LuAl2GaN4 (Cmmm)

LuAl2GaN4 was built from ScIn2GaN4 (Cmmm; itself made from ScN by substitution) by replacing In by Al, then replacing Sc by Lu.

HSE06: hybrid DFT (VASP), gave the structure
r2SCAN: meta-GGA DFT (VASP), relaxed for itself
SevenNet-l3i5: machine-learned potential, relaxed for itself
revTPSS: meta-GGA DFT (VASP), relaxed for itself

Computing times, on virtual CPUs of a shared Intel Xeon server
Method | k-points | One run
HSE06 (VASP) | 3×3×5 | 5.9 min on 8 CPUs
r2SCAN (VASP) | 6×6×9 | 2.9 min on 1 CPU
revTPSS (VASP) | 6×6×9 | 11 min on 2 CPUs
mTASK (VASP) | 6×6×9 | 13 min on 1 CPU
DD-r2SCANH (VASP) | 3×3×5 | 3.5 min on 8 CPUs
SevenNet-l3i5 | n/a | under 1 s on 1 CPU
One run is the wall time to compute the 8-atom cell from scratch, at fixed geometry with those k-points, plus any analysis of its bands, orbitals and charges, which differs between methods. One run of DD-r2SCANH (VASP) leaves out the run for its permittivity. Semilocal runs correct the energies, forces and stresses of HSE06 (VASP) for a coarse k-mesh, and a single run's time leaves them out.

The HSE06 k-mesh is coarse, which can put its gap about 0.05 eV off.

The crystal is orthorhombic (Cmmm). Its primitive cell in extended XYZ format, in Å:
8
Lattice="3.0397 -4.2742 0 3.0397 4.2742 0 0 0 3.0704" pbc="T T T"
N 4.462 0 0
N 3.04 2.051 1.535
N 3.04 -2.051 1.535
N 1.617 0 0
Lu 0 0 1.535
Ga 3.04 0 1.535
Al 1.52 2.137 0
Al 1.52 -2.137 0

Lu has 6 N at 2.22 to 2.23 Å; Al has 6 N at 2.14 to 2.16 Å; Ga has 6 N at 2.05 to 2.09 Å.

Property | Method and value
Band gap (eV) | HSE06 gives 3.40, r2SCAN gives 2.75, revTPSS gives 2.19
Formation energy (eV/atom) | HSE06 gives −0.980, r2SCAN gives −1.107, SevenNet-l3i5 gives −0.972, revTPSS gives −1.012
Volume per atom (Å³) | HSE06 gives 9.97, r2SCAN gives 10.00, SevenNet-l3i5 gives 10.08, revTPSS gives 9.79
Bulk modulus (GPa) | SevenNet-l3i5 gives 208
Harmonic-mean electron mass (m_e) | HSE06 gives 0.327, r2SCAN gives 0.372, revTPSS gives 0.364
Harmonic-mean hole mass (m_e) | HSE06 gives 0.56, r2SCAN gives 0.60, revTPSS gives 0.56
Shear modulus (GPa) | SevenNet-l3i5 gives 86

In HSE06 the gap is indirect. PBEsol in the program VASP disagrees on the shear modulus, giving 134 GPa.

At 0 K, PBEsol in the program VASP finds no imaginary vibration at the zone centre.